Cubic Sm3YRh4 from first principles

This crystal was built from SmRh (Pm-3m) by replacing 25% of the Sm by Y in an ordered pattern.

How was it computed?
The geometry is from PBEsol (our DFT code, 420 eV cutoff) under symmetry constraints. Values from the hybrid HSE06 (our DFT code) follow a separate relaxation.

Computing times, on virtual CPUs of a shared AMD EPYC server
Method | k-points | One run
PBEsol (our DFT code) | 8×8×8 | 85 s on 2 CPUs
r2SCAN (VASP) | 8×8×8 | not given
HSE06 (our DFT code) | 7×7×7 | 4.2 min on 16 CPUs
One run is the wall time to compute the 8-atom cell from scratch, at fixed geometry with those k-points, plus any analysis of its bands, orbitals and charges, which differs between methods.

PBEsol: Without U the 4f levels lie too near the Fermi level. HSE06: An open 4f shell can settle in one of several states, which need not be the lowest. HSE06 tends to make a metal's bands too wide and its moments too large, so a GGA is often nearer to measurement. Bulk Sm3YRh4 was computed with parallel spins. At its relaxed geometry under PBEsol, the lower of two antiparallel starts ends about 20 meV per magnetic atom higher, and no other order was tried.

Where are the atoms?
The crystal is cubic (Im-3m). Its primitive cell in JSON:
{"lattice_angstrom": [[3.4116, 3.4116, 3.4116], [-3.4116, 3.4116, -3.4116], [-3.4116, -3.4116, 3.4116]], "species": ["Rh", "Rh", "Rh", "Rh", "Y", "Sm", "Sm", "Sm"], "fractional": [[0.5, 0.0, 0.0], [0.5, 0.5, 0.5], [0.0, 0.0, 0.5], [0.0, 0.5, 0.0], [0.0, 0.0, 0.0], [0.0, 0.5, 0.5], [0.5, 0.0, 0.5], [0.5, 0.5, 0.0]]}

What is known of its stability?
At 0 K, the machine-learned potential PET-OMat-S finds no imaginary vibration in a supercell of 64 atoms. Its PBEsol energy of mixing from SmRh and YRh in the Pm-3m structure is +15 meV/atom.

What does the calculation predict?
Method | Formation energy (eV/atom) | Spin moment per atom (μB) | Volume per atom (Å³)
PBEsol | −0.512 | 2.03 | 19.85
HSE06 | n/a | 2.14 | 21.23

It has no band gap in PBEsol, and the states at the Fermi level are mainly Sm f. It has none in HSE06 either. The machine-learned potential PET-OMat-S disagrees on the formation energy, giving −0.734 eV/atom.